Relaxed structures: Ge3N4

Biaxial strain was applied to Ge3N4 in the (0001) plane. Positive strain is tensile. The atoms and the rest of the lattice relaxed, so that the only stress is the imposed one.

Ge3N4 (P31c), -0.8% biaxial strain in the (0001) plane, relaxed in PBEsol (our DFT code):
{"group": "P31c", "cell": {"a": 8.164, "c": 5.984}, "sites": [["Ge", "6c", 0.0818, 0.5727, 0.1949], ["Ge", "6c", 0.084, 0.2536, 0.4911], ["N", "2a", 0, 0, 0.4929], ["N", "2b", "1/3", "2/3", 0.1311], ["N", "6c", 0.0015, 0.3201, 0.2385], ["N", "6c", 0.0442, 0.6572, 0.4661]]}

Ge3N4 (P31c), -0.8% biaxial strain in the (0001) plane, relaxed in r2SCAN (our DFT code):
{"group": "P31c", "cell": {"a": 8.149, "c": 5.97}, "sites": [["Ge", "6c", 0.0813, 0.5713, 0.1949], ["Ge", "6c", 0.0846, 0.2536, 0.4908], ["N", "2a", 0, 0, 0.4922], ["N", "2b", "1/3", "2/3", 0.1329], ["N", "6c", 0.0008, 0.3191, 0.2383], ["N", "6c", 0.0447, 0.6566, 0.4663]]}

Ge3N4 (P31c), -1.6% biaxial strain in the (0001) plane, relaxed in PBEsol (our DFT code):
{"group": "P31c", "cell": {"a": 8.098, "c": 6.017}, "sites": [["Ge", "6c", 0.0808, 0.5734, 0.1952], ["Ge", "6c", 0.0824, 0.2539, 0.4908], ["N", "2a", 0, 0, 0.4931], ["N", "2b", "1/3", "2/3", 0.1303], ["N", "6c", 0.0011, 0.3206, 0.7393], ["N", "6c", 0.0442, 0.6577, 0.4656]]}

Ge3N4 (P31c), -1.6% biaxial strain in the (0001) plane, relaxed in r2SCAN (our DFT code):
{"group": "P31c", "cell": {"a": 8.083, "c": 6.002}, "sites": [["Ge", "6c", 0.0803, 0.5719, 0.1952], ["Ge", "6c", 0.0832, 0.254, 0.4905], ["N", "2a", 0, 0, 0.4923], ["N", "2b", "1/3", "2/3", 0.132], ["N", "6c", 0.0015, 0.3199, 0.7391], ["N", "6c", 0.0448, 0.657, 0.4658]]}

Ge3N4 (P31c), -2.4% biaxial strain in the (0001) plane, relaxed in PBEsol (our DFT code):
{"group": "P31c", "cell": {"a": 8.032, "c": 6.052}, "sites": [["Ge", "6c", 0.0798, 0.5742, 0.1955], ["Ge", "6c", 0.0807, 0.2543, 0.4905], ["N", "2a", 0, 0, 0.4936], ["N", "2b", "1/3", "2/3", 0.1295], ["N", "6c", 0.0037, 0.3227, 0.74], ["N", "6c", 0.0443, 0.6582, 0.4651]]}

Ge3N4 (P31c), -2.4% biaxial strain in the (0001) plane, relaxed in r2SCAN (our DFT code):
{"group": "P31c", "cell": {"a": 8.017, "c": 6.036}, "sites": [["Ge", "6c", 0.0793, 0.5726, 0.1954], ["Ge", "6c", 0.0817, 0.2543, 0.4902], ["N", "2a", 0, 0, 0.4927], ["N", "2b", "1/3", "2/3", 0.1313], ["N", "6c", 0.004, 0.3218, 0.7398], ["N", "6c", 0.045, 0.6574, 0.4654]]}

Ge3N4 (P31c), -2.4% biaxial strain in the (0001) plane, relaxed in LDA (CP2K):
{"group": "P31c", "cell": {"a": 7.925, "c": 5.965}, "sites": [["Ge", "6c", 0.0796, 0.5736, 0.1953], ["Ge", "6c", 0.0813, 0.2542, 0.4907], ["N", "2a", 0, 0, 0.4928], ["N", "2b", "1/3", "2/3", 0.1321], ["N", "6c", 0.002, 0.321, 0.7393], ["N", "6c", 0.0443, 0.6579, 0.4651]]}

Ge3N4 (P31c), -2.4% biaxial strain in the (0001) plane, other dimensions held, relaxed in PBEsol (our DFT code):
{"group": "P31c", "cell": {"a": 8.032, "c": 5.952}, "sites": [["Ge", "6c", 0.0807, 0.5737, 0.1931], ["Ge", "6c", 0.0817, 0.2541, 0.4923], ["N", "2a", 0, 0, 0.4968], ["N", "2b", "1/3", "2/3", 0.1242], ["N", "6c", 0.0057, 0.3249, 0.7428], ["N", "6c", 0.0439, 0.6587, 0.4635]]}

Ge3N4 (P31c), -2.4% biaxial strain in the (0001) plane, other dimensions held, relaxed in r2SCAN (our DFT code):
{"group": "P31c", "cell": {"a": 8.017, "c": 5.94}, "sites": [["Ge", "6c", 0.0803, 0.5723, 0.1934], ["Ge", "6c", 0.0826, 0.2541, 0.4918], ["N", "2a", 0, 0, 0.4954], ["N", "2b", "1/3", "2/3", 0.1262], ["N", "6c", 0.0053, 0.3234, 0.7421], ["N", "6c", 0.0448, 0.6579, 0.4642]]}
